Relaxed structures: Y6Ge2Se3S

One point defect at a time was put into Y6Ge2Se3S: Se vacancy (site 2 of 2); Y vacancy (next to 2 Ge, 1 S and 3 Se); Y vacancy (next to 1 Ge, 2 S and 3 Se). The perfect cell has 36 atoms. Its lattice was held, and the atoms relaxed.

Y6Ge2Se3S (P-1), relaxed in r2SCAN:
{"group": "P-1", "cell": {"a": 4.086, "b": 8.198, "c": 9.158, "alpha": 76.63, "beta": 77.11, "gamma": 90.0}, "sites": [["Ge", "2i", 0.3344, 0.1698, 0.3312], ["S", "1c", 0, 0.5, 0], ["Se", "1a", 0, 0, 0], ["Se", "2i", 0.3355, 0.6655, 0.3295], ["Y", "2i", 0.1644, 0.5926, 0.6714], ["Y", "2i", 0.1693, 0.075, 0.6614], ["Y", "2i", 0.4952, 0.2564, 0.0096]]}

Y6Ge2Se3S (P-1), relaxed in PBEsol:
{"group": "P-1", "cell": {"a": 4.034, "b": 8.083, "c": 9.032, "alpha": 76.66, "beta": 77.1, "gamma": 90.0}, "sites": [["Ge", "2i", 0.3343, 0.1694, 0.3316], ["S", "1c", 0, 0.5, 0], ["Se", "1a", 0, 0, 0], ["Se", "2i", 0.3343, 0.666, 0.3311], ["Y", "2i", 0.1636, 0.5894, 0.6726], ["Y", "2i", 0.1683, 0.0767, 0.6632], ["Y", "2i", 0.4965, 0.2579, 0.0071]]}

A neutral Se vacancy (site 2 of 2) in Y6Ge2Se3S (P-1), 36-atom cell, relaxed in r2SCAN:
35
Lattice="-1.9484 4.0862 7.9634 -6.9791 2.0431 -7.9681 -8.9275 -6.1293 -0.0047" pbc="T T T"
Ge -10.267 -0.005 -6.612
Y -7.555 -0.006 -5.928
Se -13.608 -2.047 -5.308
Y -10.707 -2.043 -4.71
S -7.95 -2.041 -3.986
S -7.939 2.043 -3.985
Y -14.12 -0.009 -3.258
Y -5.231 2.045 -3.27
Se -11.217 -0.001 -2.67
Y -8.347 -0.015 -2.045
Y -8.351 4.098 -2.043
Ge -14.559 -2.049 -1.367
Ge -5.627 0.008 -1.362
Y -11.79 -2.035 -0.611
Y -2.861 -0.01 -0.588
Y -11.814 2.042 -0.611
Se -8.928 -6.125 -0.009
Se -8.929 -2.045 -0.009
Se -8.927 2.041 -0.009
Y -6.058 -2.043 0.595
Y -14.985 0.001 0.595
Y -6.044 2.042 0.592
Ge -12.217 -0.013 1.352
Ge -3.287 2.062 1.358
Y -9.499 -4.083 2.025
Y -9.521 0.004 2.04
Se -6.638 0 2.659
Se -6.631 4.087 2.66
Y -12.658 -2.043 3.267
Y -3.717 0 3.258
S -9.897 -2.046 3.976
Y -7.144 2.053 4.713
Se -4.237 2.046 5.303
Y -10.307 0.002 5.904
Ge -7.615 -0.002 6.599

A neutral Se vacancy (site 2 of 2) in Y6Ge2Se3S (P-1), 36-atom cell, relaxed in PBEsol:
35
Lattice="-1.9196 4.0344 7.8521 -6.8847 2.0172 -7.8588 -8.8043 -6.0516 -0.0067" pbc="T T T"
Ge -10.128 -0.004 -6.526
Y -7.433 -0.007 -5.837
Se -13.406 -2.023 -5.239
Y -10.556 -2.017 -4.629
S -7.829 2.018 -3.931
Y -13.929 -0.01 -3.242
Y -5.167 2.02 -3.247
Se -11.077 -0.003 -2.633
Y -8.254 -0.016 -2.03
Y -8.258 4.049 -2.028
Ge -14.356 -2.023 -1.348
Ge -5.547 0.009 -1.34
Y -11.611 -2.015 -0.623
Y -2.806 -0.005 -0.592
Y -11.631 2.015 -0.62
Se -8.806 -6.046 -0.01
Se -8.805 -2.021 -0.011
Se -8.805 2.016 -0.012
Y -5.994 -2.016 0.601
Y -14.798 0 0.6
Y -5.985 2.016 0.597
Ge -12.048 -0.018 1.323
Ge -3.247 2.041 1.34
Y -9.348 -4.031 2.004
Y -9.368 0.004 2.02
Se -6.531 0 2.618
Se -6.525 4.036 2.619
Y -12.48 -2.015 3.243
Y -3.663 0 3.237
S -9.761 -2.017 3.918
S -9.763 2.017 3.919
Y -7.047 2.028 4.62
Se -4.194 2.021 5.233
Y -10.175 0.001 5.811
Ge -7.508 -0.002 6.508

A neutral Y vacancy (next to 2 Ge, 1 S and 3 Se) in Y6Ge2Se3S (P-1), 36-atom cell, relaxed in r2SCAN:
35
Lattice="-1.9484 4.0862 7.9634 -6.9791 2.0431 -7.9681 -8.9275 -6.1293 -0.0047" pbc="T T T"
Se -6.986 2.037 -7.959
Ge -10.247 -0.003 -6.615
Y -7.534 0.039 -5.889
Se -13.611 -2.01 -5.352
Y -10.749 -2.061 -4.719
S -7.957 -2.041 -3.983
S -8.062 2.045 -3.992
Y -14.127 -0.043 -3.243
Se -11.129 -4.086 -2.661
Se -11.211 -0.003 -2.67
Y -8.3 0.028 -2.04
Y -8.302 4.061 -2.044
Ge -14.562 -2.077 -1.395
Ge -5.634 0.043 -1.388
Y -11.821 -2.067 -0.639
Y -2.896 0.024 -0.628
Y -11.797 2.043 -0.603
Se -8.938 -2.042 0.005
Se -8.932 2.048 0.012
Y -6.051 -2.032 0.589
Y -14.992 -0.025 0.614
Y -6.055 2.058 0.582
Ge -12.209 -0.007 1.341
Ge -3.275 2.052 1.358
Y -9.51 -0.005 2.032
Y -9.482 -4.121 2.072
Se -6.64 4.059 2.65
Se -6.657 0.002 2.671
Y -3.751 0.001 3.237
Y -12.705 -2.027 3.252
S -9.907 -2.047 3.978
Y -7.148 2.08 4.73
Se -4.232 2.045 5.304
Y -10.277 -0.001 5.947
Ge -7.575 -0.01 6.606

A neutral Y vacancy (next to 2 Ge, 1 S and 3 Se) in Y6Ge2Se3S (P-1), 36-atom cell, relaxed in PBEsol:
35
Lattice="-1.9196 4.0344 7.8521 -6.8847 2.0172 -7.8588 -8.8043 -6.0516 -0.0067" pbc="T T T"
Se -6.885 2.01 -7.851
Ge -10.115 0.001 -6.533
Y -7.421 0.035 -5.8
Se -13.41 -2.005 -5.284
Y -10.589 -2.03 -4.636
S -7.853 -2.014 -3.925
S -7.927 2.017 -3.931
Y -13.935 -0.041 -3.239
Se -11.024 -4.033 -2.634
Se -11.072 -0.004 -2.634
Y -8.229 0.026 -2.023
Y -8.226 4.009 -2.027
Ge -14.345 -2.114 -1.417
Ge -5.542 0.104 -1.401
Y -11.62 -2.038 -0.638
Y -2.82 0.021 -0.626
Y -11.615 2.017 -0.614
Se -8.807 -2.016 0.005
Se -8.809 2.024 0.016
Y -5.982 -1.993 0.586
Y -14.796 -0.041 0.603
Y -5.997 2.035 0.628
Ge -12.046 -0.009 1.313
Ge -3.233 2.024 1.336
Y -9.336 -4.068 2.05
Y -9.363 -0.002 2.017
Se -6.552 0 2.631
Se -6.54 4.045 2.643
Y -12.511 -2.005 3.227
Y -3.693 0 3.218
S -9.77 -2.023 3.923
Y -7.056 2.047 4.631
Se -4.187 2.018 5.232
Y -10.159 -0.001 5.847
Ge -7.469 -0.014 6.514

A neutral Y vacancy (next to 1 Ge, 2 S and 3 Se) in Y6Ge2Se3S (P-1), 36-atom cell, relaxed in r2SCAN:
35
Lattice="-1.9484 4.0862 7.9634 -6.9791 2.0431 -7.9681 -8.9275 -6.1293 -0.0047" pbc="T T T"
Se -15.895 -4.078 -7.968
Ge -10.268 -0.003 -6.625
Y -7.567 -0.047 -5.94
Se -13.626 -2.039 -5.307
Y -10.678 -2.072 -4.74
S -7.953 2.04 -3.995
S -7.984 -1.937 -3.907
Y -14.163 0.017 -3.288
Y -5.203 2.046 -3.248
Se -11.214 -4.088 -2.677
Se -11.221 0 -2.68
Y -8.359 0.018 -1.967
Y -8.348 4.059 -2.012
Ge -14.558 -2.046 -1.364
Ge -5.632 -0.003 -1.359
Y -11.782 -2.013 -0.591
Y -2.867 -0.003 -0.607
Y -11.79 2.018 -0.589
Se -8.916 -2.099 -0.066
Se -8.928 2.066 -0.01
Y -6.084 -2.024 0.606
Y -14.957 -0.001 0.594
Y -6.074 2.026 0.61
Ge -12.19 0 1.35
Ge -3.284 2.046 1.341
Y -9.512 -4.033 2.015
Se -6.607 -0.001 2.669
Se -6.648 4.085 2.663
Y -12.623 -2.016 3.222
Y -3.747 0.004 3.237
S -9.924 -2.136 4.041
Y -7.178 2.025 4.68
Se -4.248 2.046 5.29
Y -10.282 0.008 5.856
Ge -7.592 0.006 6.598

A neutral Y vacancy (next to 1 Ge, 2 S and 3 Se) in Y6Ge2Se3S (P-1), 36-atom cell, relaxed in PBEsol:
35
Lattice="-1.9196 4.0344 7.8521 -6.8847 2.0172 -7.8588 -8.8043 -6.0516 -0.0067" pbc="T T T"
Ge -10.133 -0.003 -6.541
Y -7.445 -0.036 -5.85
Se -13.425 -2.014 -5.241
Y -10.535 -2.034 -4.646
S -7.871 -1.929 -3.871
S -7.849 2.016 -3.941
Y -13.971 0.013 -3.265
Y -5.138 2.02 -3.23
Se -11.072 -4.034 -2.639
Se -11.081 0 -2.645
Y -8.261 0.022 -1.962
Y -8.254 4.003 -1.992
Ge -14.354 -2.02 -1.344
Ge -5.55 -0.003 -1.339
Y -11.601 -1.997 -0.61
Y -2.804 0 -0.614
Y -11.608 2.001 -0.607
Se -8.797 -2.052 -0.051
Se -17.586 0.01 -0.009
Se -8.81 2.018 0.01
Y -6.016 -2 0.608
Y -14.755 -0.001 0.6
Y -6.009 2.002 0.613
Ge -11.981 -0.001 1.335
Ge -3.245 2.022 1.318
Y -9.365 -3.989 1.998
Se -6.537 -0.001 2.62
Se -6.539 4.034 2.62
Y -12.452 -2.002 3.207
Y -3.697 0.003 3.212
S -9.783 -2.096 3.971
Y -7.08 2.002 4.592
Se -4.2 2.017 5.219
Y -10.156 0.008 5.768
Ge -7.48 0.006 6.51
